Crystal record: Nb2ZrO6 (Immm)

Nb2ZrO6 was derived from Hf2ZrO6 (Immm; itself made from HfO2 by substitution) by replacing Hf by Nb.

How was it computed?
Structure relaxed by PBE in the program VASP. Relaxed separately: the machine-learned potential SevenNet-0.

Computing times, on virtual CPUs of a shared server
Method | k-points | One run
PBE (VASP) | 9×9×9 | 3.4 min on 4 CPUs
SevenNet-0 | n/a | under 1 s on 1 CPU
One run is the wall time to compute the 9-atom cell from scratch, at fixed geometry with those k-points, plus any analysis of its bands, orbitals and charges, which differs between methods.

A machine-learned potential finds that this structure, once disturbed, distorts and gains at least 7 meV per atom. The density of states is a broadened average over interpolated bands, and can be 20% or more from the value at the Fermi level itself.

Where are the atoms?
The crystal is orthorhombic, Immm (No. 71), with a = 3.577 Å, b = 5.025 Å, c = 10.681 Å. Its sites are O 4h (0, 0.244, 1/2), 8l (0, 0.254, 0.1691); Zr 2a (0, 0, 0); Nb 4i (0, 0, 0.3323).

What does the calculation predict?
Formation energy (eV/atom): PBE gives −2.660, SevenNet-0 gives −2.635
Volume per atom (Å³): PBE gives 10.67, SevenNet-0 gives 10.86
Bulk modulus (GPa): SevenNet-0 gives 204
Density of states at E_F (states/eV per atom): PBE gives 1.02

It has no band gap in PBE, and the states at the Fermi level are mainly Nb d.

What is known of its stability?
At 0 K, SevenNet-0 finds it unstable, with imaginary vibration in a supercell of 72 atoms (down to 132i cm⁻¹).